Crystal record: Hf2Ga3 (P-1)

This crystal was derived from V2Al3 (C2/m) by replacing Al by Ga, then replacing V by Hf.

How was it computed?
We optimised the atoms and lattice with plane-wave r2SCAN in VASP, keeping the symmetry. For comparison we relaxed it with the machine-learned potential PET-MAD-S 1.6 and r2SCAN-L (VASP).

Computing times, on virtual CPUs of a shared Intel Xeon server
Method | k-points | One run
r2SCAN (VASP) | 12×8×8 | 4.3 min on 4 CPUs
r2SCAN-L (VASP) | 12×8×8 | 3.5 min on 4 CPUs
PET-MAD-S 1.6 | n/a | under 1 s on 1 CPU
One run is the wall time to compute the 5-atom cell from scratch, at fixed geometry with those k-points, plus any analysis of its bands, orbitals and charges, which differs between methods.

To within 0.02 Å, the relaxed crystal has the higher symmetry C2/m. In a test of crystals so near a higher symmetry, about one in twenty had stopped over 1 meV per atom short of its minimum. r2SCAN-L is an orbital-free form of r2SCAN, which takes the density's Laplacian in place of the kinetic energy density. The density of states is a broadened average over interpolated bands, and can be 20% or more from the value at the Fermi level itself.

Where are the atoms?
The crystal is triclinic (P-1). Its primitive cell in extended XYZ format, in Å:
5
Lattice="0.0003 -3.7364 -0.0007 4.9373 1.8678 0.2349 0.3939 1.8691 4.8575" pbc="T T T"
Ga 0 0 0
Ga 3.316 1.869 4.131
Ga 2.016 -1.868 0.961
Hf 1.25 0.001 3.006
Hf 4.082 -0.001 2.085

What does the calculation predict?
Method | Formation energy (eV/atom) | Volume per atom (Å³) | Bulk modulus (GPa) | Density of states at E_F (states/eV per atom)
r2SCAN | −0.344 | 17.85 | n/a | 0.52
PET-MAD-S 1.6 | −0.329 | 17.90 | 106 | n/a
r2SCAN-L | −0.291 | 18.02 | n/a | 0.55

It has no band gap in r2SCAN, and the states at the Fermi level are mainly Hf d.

What is known of its stability?
At 0 K, PET-MAD-S 1.6 finds no imaginary vibration in a supercell of 80 atoms.